Relaxed structures: In2O3

In In2O3, every In atom was replaced by Ga, Gd or Lu. Each began in the structure of In2O3, and the atoms and the lattice relaxed within its symmetry.

In2O3 (C2/m), relaxed in LC-ωPBE (our DFT code):
{"group": "C2/m", "cell": {"a": 13.604, "b": 3.264, "c": 8.233, "beta": 101.83}, "sites": [["In", "4i", 0.0293, 0.5, 0.8211], ["In", "4i", 0.1331, 0, 0.4886], ["In", "4i", 0.1935, 0, 0.1412], ["O", "2a", 0, 0, 0], ["O", "4i", 0.0282, 0, 0.6581], ["O", "4i", 0.1276, 0.5, 0.278], ["O", "4i", 0.1722, 0.5, 0.9673], ["O", "4i", 0.2077, 0.5, 0.6198]]}

In2O3 (C2/m), relaxed in AM05 (SIESTA):
{"group": "C2/m", "cell": {"a": 13.602, "b": 3.363, "c": 8.411, "beta": 101.51}, "sites": [["In", "4i", 0.0293, 0.5, 0.8183], ["In", "4i", 0.1361, 0, 0.4887], ["In", "4i", 0.1888, 0, 0.1367], ["O", "2a", 0, 0, 0], ["O", "4i", 0.0271, 0, 0.657], ["O", "4i", 0.1286, 0.5, 0.2752], ["O", "4i", 0.1729, 0.5, 0.9645], ["O", "4i", 0.2111, 0.5, 0.6186]]}

Ga2O3 (C2/m), relaxed in r2SCAN (our DFT code):
{"group": "C2/m", "cell": {"a": 15.416, "b": 3.017, "c": 8.427, "beta": 123.01}, "sites": [["Ga", "4i", 0.0003, 0.5, 0.8192], ["Ga", "4i", 0.1117, 0, 0.6106], ["Ga", "4i", 0.1621, 0, 0.1621], ["O", "2a", 0, 0, 0], ["O", "4i", 0.0003, 0, 0.6522], ["O", "4i", 0.1422, 0.5, 0.2947], ["O", "4i", 0.1428, 0.5, 0.9906], ["O", "4i", 0.1864, 0.5, 0.6859]]}

Ga2O3 (C2/m), relaxed in HSE06 (our DFT code):
{"group": "C2/m", "cell": {"a": 15.434, "b": 3.019, "c": 8.461, "beta": 123.1}, "sites": [["Ga", "4i", 0.0004, 0.5, 0.8197], ["Ga", "4i", 0.1115, 0, 0.6102], ["Ga", "4i", 0.1617, 0, 0.1618], ["O", "2a", 0, 0, 0], ["O", "4i", 0.0003, 0, 0.6518], ["O", "4i", 0.1416, 0.5, 0.2928], ["O", "4i", 0.1422, 0.5, 0.9914], ["O", "4i", 0.186, 0.5, 0.6854]]}

Lu2O3 (C2/m), relaxed in PBEsol (our DFT code):
{"group": "C2/m", "cell": {"a": 13.674, "b": 3.376, "c": 8.379, "beta": 100.38}, "sites": [["Lu", "4i", 0.0321, 0.5, 0.8144], ["Lu", "4i", 0.1352, 0, 0.4864], ["Lu", "4i", 0.1912, 0, 0.1373], ["O", "2a", 0, 0, 0], ["O", "4i", 0.03, 0, 0.6566], ["O", "4i", 0.1278, 0.5, 0.2808], ["O", "4i", 0.1744, 0.5, 0.9679], ["O", "4i", 0.2078, 0.5, 0.6222]]}

Lu2O3 (C2/m), relaxed in LC-ωPBE (our DFT code):
{"group": "C2/m", "cell": {"a": 13.758, "b": 3.397, "c": 8.434, "beta": 100.35}, "sites": [["Lu", "4i", 0.0323, 0.5, 0.8145], ["Lu", "4i", 0.1356, 0, 0.4866], ["Lu", "4i", 0.191, 0, 0.1372], ["O", "2a", 0, 0, 0], ["O", "4i", 0.0305, 0, 0.6571], ["O", "4i", 0.1272, 0.5, 0.2808], ["O", "4i", 0.1743, 0.5, 0.9681], ["O", "4i", 0.2084, 0.5, 0.6221]]}

Lu2O3 (C2/m), relaxed in AM05 (SIESTA):
{"group": "C2/m", "cell": {"a": 13.668, "b": 3.394, "c": 8.409, "beta": 100.41}, "sites": [["Lu", "4i", 0.032, 0.5, 0.8135], ["Lu", "4i", 0.1358, 0, 0.4871], ["Lu", "4i", 0.1904, 0, 0.1363], ["O", "2a", 0, 0, 0], ["O", "4i", 0.0296, 0, 0.6566], ["O", "4i", 0.1281, 0.5, 0.2811], ["O", "4i", 0.1744, 0.5, 0.9681], ["O", "4i", 0.2077, 0.5, 0.6227]]}

Gd2O3 (C2/m), held on the lattice of In2O3, spin-polarized, relaxed in PBEsol (our DFT code):
{"group": "C2/m", "cell": {"a": 13.618, "b": 3.312, "c": 8.317, "beta": 101.58}, "sites": [["Gd", "4i", 0.0346, 0.5, 0.8133], ["Gd", "4i", 0.1344, 0, 0.4875], ["Gd", "4i", 0.1884, 0, 0.138], ["O", "2a", 0, 0, 0], ["O", "4i", 0.0267, 0, 0.6507], ["O", "4i", 0.1299, 0.5, 0.2873], ["O", "4i", 0.1769, 0.5, 0.9672], ["O", "4i", 0.2022, 0.5, 0.6336]]}

Gd2O3 (C2/m), held on the lattice of In2O3, spin-polarized, relaxed in r2SCAN (our DFT code):
{"group": "C2/m", "cell": {"a": 13.684, "b": 3.3, "c": 8.299, "beta": 101.49}, "sites": [["Gd", "4i", 0.035, 0.5, 0.8134], ["Gd", "4i", 0.1343, 0, 0.4871], ["Gd", "4i", 0.1883, 0, 0.138], ["O", "2a", 0, 0, 0], ["O", "4i", 0.0268, 0, 0.6501], ["O", "4i", 0.1293, 0.5, 0.2865], ["O", "4i", 0.1769, 0.5, 0.9657], ["O", "4i", 0.2027, 0.5, 0.6338]]}

Gd2O3 (C2/m), held on the lattice of In2O3, spin-polarized, relaxed in HSE06 (our DFT code):
{"group": "C2/m", "cell": {"a": 13.685, "b": 3.292, "c": 8.288, "beta": 101.88}, "sites": [["Gd", "4i", 0.0346, 0.5, 0.8137], ["Gd", "4i", 0.1342, 0, 0.4871], ["Gd", "4i", 0.1887, 0, 0.1379], ["O", "2a", 0, 0, 0], ["O", "4i", 0.0273, 0, 0.6504], ["O", "4i", 0.1293, 0.5, 0.2859], ["O", "4i", 0.1769, 0.5, 0.9655], ["O", "4i", 0.2035, 0.5, 0.6325]]}
